Sn4Se5Te3 (Pm)

This crystal was derived from W4Se5Te3 (Pm; itself made from WSe2 by substitution) by replacing W by Sn.

How was it computed?
The geometry is from rev-vdW-DF2 (VASP, 450 eV cutoff) under symmetry constraints. Single-point runs followed with MS2 (VASP).

Computing times, on virtual CPUs of a shared server
Method | k-points | One run
rev-vdW-DF2 (VASP) | 6×10×3 | 2.7 min on 8 CPUs
MS2 (VASP) | 6×10×3 | 3.7 min on 6 CPUs
One run is the wall time to compute the 12-atom cell from scratch, at fixed geometry with those k-points, plus any analysis of its bands, orbitals and charges, which differs between methods.

An atom moved by 1.3 Å as the cell relaxed, so its bonds may not be those that it was built with. The density of states is a broadened average over interpolated bands, and can be 20% or more from the value at the Fermi level itself.

What does the calculation predict?
Property | Method and value
Formation energy (eV/atom) | rev-vdW-DF2 gives −0.200
Volume per atom (Å³) | rev-vdW-DF2 gives 30.45
Density of states within 0.4 eV of E_F (states/eV per atom) | rev-vdW-DF2 gives 0.34, MS2 gives 0.30

It has no band gap in rev-vdW-DF2, and the states at the Fermi level are mainly Se p and Te p.

Where are the atoms?
Monoclinic, Pm (No. 6), with a = 6.943 Å, b = 3.919 Å, c = 13.472 Å, β = 94.5°
Se 1b (0.156, 1/2, 0.8819), 1b (0.865, 1/2, 0.1084), 1a (0.848, 0, 0.6448), 1b (0.664, 1/2, 0.3577), 1a (0.637, 0, 0.8946)
Te 1a (0.331, 0, 0.1045), 1b (0.135, 1/2, 0.5454), 1a (0.374, 0, 0.4567)
Sn 1b (0.197, 1/2, 0.2473), 1a (0.292, 0, 0.7567), 1a (0.694, 0, 0.2141), 1b (0.808, 1/2, 0.7880)